Crystal record: HfCoAl (P-62m)

The starting structure is a calculated one from the Open Quantum Materials Database.

Method
Structure relaxed by r2SCAN in our DFT code. Also run on that structure: the hybrid HSE06 (our DFT code). Relaxed separately: PBEsol (our DFT code) and the machine-learned potential PET-OMat-S.

Computing times, on virtual CPUs of a shared AMD EPYC server
Method | k-points | One run
r2SCAN (our DFT code) | 5×5×9 | 53 s on 1 CPU
r2SCAN (VASP) | 5×5×9 | not given
PBEsol (our DFT code) | 5×5×9 | 32 s on 1 CPU
SCAN+rVV10 (VASP) | 5×5×9 | not given
r2SCAN+rVV10 (our DFT code) | 5×5×9 | 32 s on 1 CPU
HSE06 (our DFT code) | 5×5×9 | 78 s on 6 CPUs
PET-OMat-S | n/a | under 1 s on 1 CPU
One run is the wall time to compute the 9-atom cell from scratch, at fixed geometry with those k-points, plus any analysis of its bands, orbitals and charges, which differs between methods.

The properties listed below are for a state with no moment on Co. HSE06 tends to make a metal's bands too wide and its moments too large, so a GGA is often nearer to measurement. The density of states is a broadened average over interpolated bands, and can be 20% or more from the value at the Fermi level itself.

Properties
Formation energy (eV/atom): r2SCAN gives −0.506, PBEsol gives −0.575, PET-OMat-S gives −0.574
Volume per atom (Å³): r2SCAN gives 15.16, PBEsol gives 14.98, PET-OMat-S gives 15.36
Bulk modulus (GPa): PBEsol gives 162, PET-OMat-S gives 146
Density of states at E_F (states/eV per atom): r2SCAN gives 0.69, HSE06 gives 0.50, PBEsol gives 0.71
Shear modulus (GPa): PBEsol gives 58, PET-OMat-S gives 68
Debye temperature from elasticity (K): PBEsol gives 331, PET-OMat-S gives 359
Highest phonon at Γ (cm⁻¹): PBEsol gives 353, PET-OMat-S gives 336

It has no band gap in r2SCAN. It has none in HSE06 either.

Stability
At 0 K, PBEsol finds no imaginary vibration at the zone centre.

Structure
Hexagonal, P-62m (No. 189), with a = 6.829 Å, c = 3.380 Å
Al 3g (0, 0.2501, 1/2)
Co 1a (0, 0, 0), 2d (1/3, 2/3, 1/2)
Hf 3f (0, 0.5890, 0)